Relaxed structures: InAlO3

In InAlO3, one In atom in 8 was replaced by Si or Ge. All runs used one cell of 40 atoms, in which the atoms and the lattice relaxed.

Si substituting for In in InAlO3 (R32), 1 in 8, relaxed in PBEsol (VASP):
{"group": "R3", "cell": {"a": 10.276, "c": 13.663}, "sites": [["Al", "3a", 0, 0, 0.0989], ["Al", "3a", 0, 0, 0.8934], ["Al", "9b", 0.0099, 0.4995, 0.1001], ["Al", "9b", 0.1665, 0.8219, 0.2215], ["In", "3a", 0, 0, 0.6359], ["In", "9b", 0.1624, 0.8257, 0.7248], ["In", "9b", 0.1668, 0.3477, 0.9426], ["O", "9b", 0.0028, 0.6322, 0.9938], ["O", "9b", 0.0028, 0.8505, 0.4993], ["O", "9b", 0.004, 0.3285, 0.1652], ["O", "9b", 0.0043, 0.1384, 0.9962], ["O", "9b", 0.0072, 0.8373, 0.1642], ["O", "9b", 0.0171, 0.1567, 0.3541], ["O", "9b", 0.1458, 0.4453, 0.3294], ["O", "9b", 0.1695, 0.6752, 0.4944], ["Si", "3a", 0, 0, 0.4152]]}

Ge substituting for In in InAlO3 (R32), 1 in 8, relaxed in PBEsol (VASP):
{"group": "R3", "cell": {"a": 10.341, "c": 13.63}, "sites": [["Al", "3a", 0, 0, 0.101], ["Al", "3a", 0, 0, 0.8951], ["Al", "9b", 0.0045, 0.4994, 0.1021], ["Al", "9b", 0.1655, 0.8282, 0.2257], ["Ge", "3a", 0, 0, 0.4052], ["In", "3a", 0, 0, 0.6221], ["In", "9b", 0.1644, 0.8287, 0.7251], ["In", "9b", 0.1667, 0.3395, 0.9417], ["O", "9b", 0.0011, 0.8415, 0.4989], ["O", "9b", 0.0012, 0.6326, 0.9964], ["O", "9b", 0.0015, 0.3386, 0.8331], ["O", "9b", 0.0019, 0.1362, 0.998], ["O", "9b", 0.0053, 0.8368, 0.1651], ["O", "9b", 0.0239, 0.1726, 0.3444], ["O", "9b", 0.1555, 0.4554, 0.3313], ["O", "9b", 0.1693, 0.6722, 0.4971]]}
